Tetragonal CuCrTaO4 from first principles

The starting structure is that of LiZnNbO4 (P4122), with Li replaced by Cr, Nb replaced by Ta, and Zn replaced by Cu.

VASP relaxed the atoms and the lattice in PBE+U, with PBE PAW potentials (O, Cr_pv, Cu, Ta_pv), a 520 eV cutoff, Gaussian smearing of 0.05 eV, U = 3.7 eV on Cr d and 4×4×3 k-points along the computed cell's own vectors. r2SCAN was run once at that geometry, with no U, from the same starting spins. Its potential for Cr has the 3p shell in the core. The spins are collinear and spin–orbit coupling is left out, so no moment has an orbital part. An atom's moment is the part within a sphere round it, so the atoms' moments needn't add up to the cell's. In a test, such moments on V to Ni lay typically 0.2 to 0.4 μB from measured ordered moments. In a test, a search of spin orders like the one below ended with antiparallel spins for three in four known antiferromagnets, and with parallel ones for seven in eight ferromagnets.

Computing times, on virtual CPUs of a shared server
Method | k-points | Work | Runs | Total CPU time
PBE+U (VASP) | 4×4×3 | 1 cell of 28 atoms, relaxed | 15 | 10 h
r2SCAN (VASP) | 4×4×3 | 1 cell of 28 atoms, fixed geometry | 1 | 94 min
A total includes any relaxation, mostly from another method's geometry, and further runs for band edges, spin states, other properties or references, whose cells and meshes can differ.

The atoms moved far, or the cell changed much in shape, as it relaxed. So its bonds may not be those of the starting structure. The PBE+U formation energy is against the pure elements, each relaxed by the same method but with no U on Cr. It includes the fitted corrections of Wang et al. (2021) that the Materials Project uses: −0.687 eV for each O and −1.999 eV for each Cr. In a test on known compounds, such values lay typically 0.05 eV per atom from measured enthalpies, and over 0.18 in one case of ten. It doesn't show whether the crystal is stable against other compounds.

The crystal is tetragonal (P4122). Its 28-atom cell in JSON:
{"lattice_angstrom": [[6.2779, 0.0, 0.0], [0.0, 6.2779, 0.0], [0.0, 0.0, 9.5979]], "species": ["O", "O", "O", "O", "O", "O", "O", "O", "O", "O", "O", "O", "O", "O", "O", "O", "Cr", "Cr", "Cr", "Cr", "Cu", "Cu", "Cu", "Cu", "Ta", "Ta", "Ta", "Ta"], "fractional": [[0.265, 0.9365, 0.9897], [0.0635, 0.265, 0.2397], [0.9365, 0.735, 0.7397], [0.265, 0.0635, 0.5103], [0.735, 0.9365, 0.0103], [0.735, 0.0635, 0.4897], [0.9365, 0.265, 0.7603], [0.0635, 0.735, 0.2603], [0.2675, 0.5138, 0.036], [0.4862, 0.2675, 0.286], [0.5138, 0.7325, 0.786], [0.2675, 0.4862, 0.464], [0.7325, 0.5138, 0.964], [0.7325, 0.4862, 0.536], [0.5138, 0.2675, 0.714], [0.4862, 0.7325, 0.214], [0.0, 0.2807, 0.5], [0.7193, 0.0, 0.75], [0.2807, 0.0, 0.25], [0.0, 0.7193, 0.0], [0.134, 0.134, 0.875], [0.866, 0.134, 0.125], [0.134, 0.866, 0.625], [0.866, 0.866, 0.375], [0.5, 0.2654, 0.5], [0.7346, 0.5, 0.75], [0.2654, 0.5, 0.25], [0.5, 0.7346, 0.0]]}

Spin moments in μB, in the same order of atoms:
PBE+U: −0.03 0.03 0.03 −0.03 −0.03 −0.03 0.03 0.03 −0.01 0.01 0.01 −0.01 −0.01 −0.01 0.01 0.01 3.74 −3.74 −3.74 3.74 0.00 0.00 0.00 0.00 0.02 −0.02 −0.02 0.02
r2SCAN: −0.04 0.04 0.04 −0.04 −0.04 −0.04 0.04 0.04 0.00 0.00 0.00 0.00 0.00 0.00 0.00 0.00 3.71 −3.71 −3.71 3.71 0.00 0.00 0.00 0.00 0.02 −0.02 −0.02 0.02

Property | Method and value
Net spin moment of the 28-atom cell | PBE+U gives 0.00 μB, r2SCAN gives 0.00 μB
Formation energy | PBE+U gives −2.262 eV/atom
Volume | PBE+U gives 13.51 Å³ per atom

In PBE+U the state given has antiparallel spins that cancel, and a gap at the computed k-points. Its spins started with sizes of 4 μB on Cr. The crystal was first relaxed from a start with parallel spins, and two other patterns of signs were then tried at that geometry. The lower lay 9 meV per atom of Cr below the first state, so it was relaxed in its turn and is the one given. The first had parallel spins, with a net moment of 16.00 μB for this cell. So small a difference leaves the true order open. The relaxation kept the symmetry of the atoms and their starting spins. Any distortions of under 0.02 Å were then averaged out.